Relaxed structures: SnSiO4

Hydrostatic pressure was applied to SnSiO4. The atoms and the lattice relaxed at each pressure.

SnSiO4 (R-3m), unstable to distortion according to a learned potential, relaxed in r2SCAN (VASP):
{"group": "R-3m", "cell": {"a": 5.741, "c": 28.094}, "sites": [["O", "3a", 0, 0, 0], ["O", "3b", 0, 0, 0.5], ["O", "18h", 0.0281, 0.5141, 0.7428], ["Si", "6c", 0, 0, 0.0572], ["Sn", "6c", 0, 0, 0.432]]}

SnSiO4 (R-3m), unstable to distortion according to a learned potential, relaxed in PBEsol (VASP):
{"group": "R-3m", "cell": {"a": 5.753, "c": 28.162}, "sites": [["O", "3a", 0, 0, 0], ["O", "3b", 0, 0, 0.5], ["O", "18h", 0.0274, 0.5137, 0.7429], ["Si", "6c", 0, 0, 0.0573], ["Sn", "6c", 0, 0, 0.4322]]}

SnSiO4 (R-3m), at 2 GPa, relaxed in r2SCAN (VASP):
{"group": "R-3m", "cell": {"a": 5.71, "c": 27.935}, "sites": [["O", "3a", 0, 0, 0], ["O", "3b", 0, 0, 0.5], ["O", "18h", 0.028, 0.514, 0.7428], ["Si", "6c", 0, 0, 0.0572], ["Sn", "6c", 0, 0, 0.4321]]}

SnSiO4 (R-3m), at 2 GPa, relaxed in PBEsol (VASP):
{"group": "R-3m", "cell": {"a": 5.719, "c": 27.993}, "sites": [["O", "3a", 0, 0, 0], ["O", "3b", 0, 0, 0.5], ["O", "18h", 0.0273, 0.5136, 0.743], ["Si", "6c", 0, 0, 0.0573], ["Sn", "6c", 0, 0, 0.4322]]}

SnSiO4 (R-3m), at 4 GPa, relaxed in r2SCAN (VASP):
{"group": "R-3m", "cell": {"a": 5.68, "c": 27.787}, "sites": [["O", "3a", 0, 0, 0], ["O", "3b", 0, 0, 0.5], ["O", "18h", 0.0279, 0.5139, 0.7429], ["Si", "6c", 0, 0, 0.0573], ["Sn", "6c", 0, 0, 0.4321]]}

SnSiO4 (R-3m), at 4 GPa, relaxed in PBEsol (VASP):
{"group": "R-3m", "cell": {"a": 5.688, "c": 27.837}, "sites": [["O", "3a", 0, 0, 0], ["O", "3b", 0, 0, 0.5], ["O", "18h", 0.0272, 0.5136, 0.743], ["Si", "6c", 0, 0, 0.0574], ["Sn", "6c", 0, 0, 0.4322]]}

SnSiO4 (R-3m), at 8 GPa, relaxed in r2SCAN (VASP):
{"group": "R-3m", "cell": {"a": 5.627, "c": 27.515}, "sites": [["O", "3a", 0, 0, 0], ["O", "3b", 0, 0, 0.5], ["O", "18h", 0.0277, 0.5139, 0.7429], ["Si", "6c", 0, 0, 0.0573], ["Sn", "6c", 0, 0, 0.4321]]}

SnSiO4 (R-3m), at 8 GPa, relaxed in PBEsol (VASP):
{"group": "R-3m", "cell": {"a": 5.633, "c": 27.555}, "sites": [["O", "3a", 0, 0, 0], ["O", "3b", 0, 0, 0.5], ["O", "18h", 0.027, 0.5135, 0.7431], ["Si", "6c", 0, 0, 0.0575], ["Sn", "6c", 0, 0, 0.4323]]}
